Relaxed structures from a DFT study of interstitial Pt in AlN (P63mc)

They can include metastable forms and reference structures, such as a clean host or a free molecule. Learned potentials proposed many of the starting structures, and made any amorphous part.

A periodic cell (Al32N32Pt, charge -1, atomic moments summing to 0.7 μB), relaxed in r2SCAN:
65
Lattice="7.7677 2.6908 -4.9791 -1.5535 8.0724 -4.9791 7.7677 2.6908 4.9791" pbc="T T T"
N 4.781 9.696 -8.38
N 7.814 9.842 -8.053
Al 6.239 8.969 -7.499
Al 3.198 9.085 -7.466
N 4.689 6.348 -5.617
N 7.779 6.349 -5.597
N 6.237 8.954 -5.564
N 9.335 8.976 -5.563
N 10.836 11.62 -5.619
N 3.129 8.893 -5.485
Al 12.485 12.402 -5.263
Al 7.941 4.539 -5.242
Al 0.065 7.132 -4.971
Al 3.128 7.127 -4.95
Al 6.231 7.166 -4.978
Al 7.778 9.867 -5
Al 10.871 9.882 -4.958
Al 9.297 7.206 -4.945
Al 4.713 9.778 -4.806
Al 6.315 3.586 -3.551
N 4.599 4.593 -3.387
N 7.912 4.519 -3.33
N 1.621 4.476 -3.079
N 10.891 4.464 -3.076
N 3.129 7.132 -3.064
N 6.242 7.119 -3.087
N 9.294 7.186 -3.06
N 7.804 9.85 -3.108
N 14.037 9.845 -3.094
N 10.878 9.919 -3.07
N 12.344 7.235 -2.866
N 4.699 9.732 -2.878
Al 0.07 3.642 -2.476
Al 3.233 3.562 -2.493
Al 9.313 3.574 -2.526
Al 1.595 6.25 -2.477
Al 4.689 6.225 -2.501
Al 7.777 6.204 -2.514
Al 10.815 6.248 -2.496
Al 3.082 8.902 -2.497
Al 6.314 8.889 -2.499
Al 9.361 8.972 -2.483
Al 12.434 9.059 -2.49
Pt 5.559 3.237 -1.498
N 1.677 0.822 -0.619
N 9.313 3.582 -0.613
N 7.801 6.22 -0.594
N 10.835 6.22 -0.635
N 4.66 6.291 -0.561
N 14.038 6.263 -0.552
N 6.351 8.886 -0.648
N 9.367 8.921 -0.59
N 3.04 3.596 -0.495
Al 12.36 7.221 -0.274
Al 3.159 1.78 0.018
Al 10.885 4.458 -0.023
Al 6.257 7.13 -0.003
Al 9.346 7.143 0.008
Al 7.873 4.506 0.157
Al 4.604 4.557 0.2
N 6.316 3.634 0.373
N 10.903 4.463 1.848
N 7.923 4.533 2.112
Al 6.26 3.585 2.289
Al 9.436 3.547 2.495

A periodic cell (Al32N32Pt, charge -1, atomic moments summing to 0.7 μB), relaxed in r2SCAN:
65
Lattice="7.7677 2.6908 -4.9791 -1.5535 8.0724 -4.9791 7.7677 2.6908 4.9791" pbc="T T T"
Pt 7.122 10.251 -8.963
N 4.623 9.869 -7.968
Al 3.101 8.981 -7.447
Al 6.179 8.918 -7.278
N 7.902 9.812 -7.103
N 4.674 6.279 -5.577
N 7.801 6.251 -5.577
N 3.09 8.955 -5.557
N 10.936 11.687 -5.578
N 6.144 8.921 -5.368
N 9.494 8.9 -5.359
Al 7.824 9.862 -5.189
Al 7.829 4.384 -4.978
Al 4.679 4.503 -4.98
Al 6.238 7.099 -4.978
Al 9.368 7.092 -4.97
Al 3.103 7.164 -5.002
Al 4.605 9.896 -4.99
Al 10.995 9.911 -4.969
Al 12.559 12.599 -4.98
N 1.6 4.507 -3.078
N 4.684 4.501 -3.084
N 10.894 4.499 -3.061
N 6.235 7.12 -3.13
N 9.354 7.105 -3.105
N 3.137 7.165 -3.078
N 12.424 7.205 -3.095
N 4.601 9.928 -3.129
N 10.976 9.919 -3.104
N 14.001 9.885 -3.059
N 7.773 4.561 -2.99
N 7.811 9.872 -3.029
Al 6.127 8.931 -2.761
Al 9.478 8.907 -2.735
Al 0.026 3.615 -2.486
Al 3.156 3.594 -2.487
Al 6.235 3.606 -2.486
Al 4.707 6.277 -2.485
Al 7.782 6.323 -2.468
Al 10.909 6.282 -2.481
Al 3.121 8.972 -2.487
Al 12.465 8.979 -2.482
Al 9.37 3.678 -2.31
Al 1.681 6.233 -2.328
Al 7.854 9.859 -1.042
N 1.635 1.065 -0.91
N 6.137 8.867 -0.901
N 9.453 8.926 -0.824
N 3.167 3.571 -0.594
N 6.227 3.607 -0.596
N 4.73 6.28 -0.593
N 7.795 6.345 -0.579
N 10.903 6.312 -0.597
N 13.963 6.319 -0.626
N 9.352 3.714 -0.393
Al 3.096 1.768 -0.013
Al 4.68 4.503 -0.004
Al 10.974 4.547 -0.002
Al 7.738 4.561 -0.014
Al 6.255 7.244 -0.012
Al 9.351 7.232 -0.024
N 7.707 4.549 1.846
N 10.96 4.54 1.846
Al 9.335 3.73 2.209
Al 6.205 3.622 2.478
